Relaxed structures: Ca2ScO3

Films of Ca2ScO3 with (001) faces were cut to different thicknesses. Each has the bulk's composition, and bare surfaces. Indices refer to the conventional cell of the ordered crystal (Immm). On the cubic axes of the simpler crystal in which Ca and Sc aren't told apart, (001) is of the type {110}. The in-plane lattice was held at the bulk's, and all atoms relaxed.

Ca2ScO3 (Immm), relaxed in PBEsol:
{"group": "Immm", "cell": {"a": 3.249, "b": 4.633, "c": 9.869}, "sites": [["Ca", "4i", 0, 0, 0.3322], ["O", "2d", 0, 0.5, 0], ["O", "4j", 0, 0.5, 0.3484], ["Sc", "2a", 0, 0, 0]]}

The (001) surface of Ca2ScO3 (Immm), 4.9 Å film, relaxed in r2SCAN:
6
Lattice="3.272 0 0 0 4.6643 0 0 0 16.3093" pbc="T T F"
Ca 0 0 6.405
O 0 2.332 6.814
O 1.636 0 8.155
Sc 1.636 2.332 8.155
O 0 2.332 9.495
Ca 0 0 9.904

The (001) surface of Ca2ScO3 (Immm), 4.9 Å film, relaxed in PBEsol:
6
Lattice="3.2486 0 0 0 4.6328 0 0 0 16.3093" pbc="T T F"
Ca 0 0 6.431
O 0 2.316 6.811
O 1.624 0 8.155
Sc 1.624 2.316 8.155
O 0 2.316 9.498
Ca 0 0 9.879

The (001) surface of Ca2ScO3 (Immm), 9.9 Å film, relaxed in r2SCAN:
12
Lattice="3.272 0 0 0 4.6643 0 0 0 21.2438" pbc="T T F"
Ca 0 0 6.291
O 0 2.332 6.893
O 1.636 0 8.084
Sc 1.636 2.332 8.084
O 0 2.332 9.704
Ca 0 0 9.76
O 1.636 0 11.54
Ca 1.636 2.332 11.484
Sc 0 0 13.16
O 0 2.332 13.16
O 1.636 0 14.35
Ca 1.636 2.332 14.953

The (001) surface of Ca2ScO3 (Immm), 9.9 Å film, relaxed in PBEsol:
12
Lattice="3.2486 0 0 0 4.6328 0 0 0 21.2438" pbc="T T F"
Ca 0 0 6.347
O 0 2.316 6.895
O 1.624 0 8.091
Sc 1.624 2.316 8.106
O 0 2.316 9.698
Ca 0 0 9.776
O 1.624 0 11.546
Ca 1.624 2.316 11.468
Sc 0 0 13.138
O 0 2.316 13.153
O 1.624 0 14.349
Ca 1.624 2.316 14.897

The (001) surface of Ca2ScO3 (Immm), 14.8 Å film, relaxed in r2SCAN:
18
Lattice="3.272 0 0 0 4.6643 0 0 0 26.1784" pbc="T T F"
Ca 0 0 6.279
O 0 2.332 6.865
O 1.636 0 8.063
Sc 1.636 2.332 8.063
O 0 2.332 9.669
Ca 0 0 9.754
Ca 1.636 2.332 11.428
O 1.636 0 11.564
Sc 0 0 13.089
O 0 2.332 13.089
O 1.636 0 14.615
Ca 1.636 2.332 14.75
Ca 0 0 16.424
O 0 2.332 16.51
O 1.636 0 18.115
Sc 1.636 2.332 18.115
O 0 2.332 19.313
Ca 0 0 19.899

The (001) surface of Ca2ScO3 (Immm), 14.8 Å film, relaxed in PBEsol:
18
Lattice="3.2486 0 0 0 4.6328 0 0 0 26.1784" pbc="T T F"
Ca 0 0 6.352
O 0 2.316 6.885
O 1.624 0 8.087
Sc 1.624 2.316 8.1
O 0 2.316 9.682
Ca 0 0 9.786
Ca 1.624 2.316 11.441
O 1.624 0 11.574
Sc 0 0 13.089
O 0 2.316 13.089
O 1.624 0 14.604
Ca 1.624 2.316 14.738
Ca 0 0 16.393
O 0 2.316 16.497
O 1.624 0 18.092
Sc 1.624 2.316 18.078
O 0 2.316 19.294
Ca 0 0 19.826

The (001) surface of Ca2ScO3 (Immm), 19.7 Å film, relaxed in r2SCAN:
24
Lattice="3.272 0 0 0 4.6643 0 0 0 31.113" pbc="T T F"
Ca 0 0 6.261
O 0 2.332 6.849
O 1.636 0 8.049
Sc 1.636 2.332 8.046
Ca 0 0 9.735
O 0 2.332 9.654
Ca 1.636 2.332 11.414
O 1.636 0 11.552
Sc 0 0 13.067
O 0 2.332 13.075
O 1.636 0 14.584
Ca 1.636 2.332 14.741
Ca 0 0 16.372
O 0 2.332 16.529
O 1.636 0 18.038
Sc 1.636 2.332 18.046
O 0 2.332 19.561
Ca 0 0 19.699
Ca 1.636 2.332 21.378
O 1.636 0 21.459
Sc 0 0 23.067
O 0 2.332 23.064
O 1.636 0 24.264
Ca 1.636 2.332 24.852

The (001) surface of Ca2ScO3 (Immm), 19.7 Å film, relaxed in PBEsol:
24
Lattice="3.2486 0 0 0 4.6328 0 0 0 31.113" pbc="T T F"
Ca 0 0 6.353
O 0 2.316 6.882
O 1.624 0 8.085
Sc 1.624 2.316 8.1
O 0 2.316 9.681
Ca 0 0 9.783
Ca 1.624 2.316 11.439
O 1.624 0 11.579
Sc 0 0 13.08
O 0 2.316 13.09
O 1.624 0 14.589
Ca 1.624 2.316 14.745
Ca 0 0 16.368
O 0 2.316 16.524
O 1.624 0 18.023
Sc 1.624 2.316 18.033
O 0 2.316 19.534
Ca 0 0 19.674
Ca 1.624 2.316 21.33
O 1.624 0 21.432
Sc 0 0 23.014
O 0 2.316 23.028
O 1.624 0 24.231
Ca 1.624 2.316 24.76
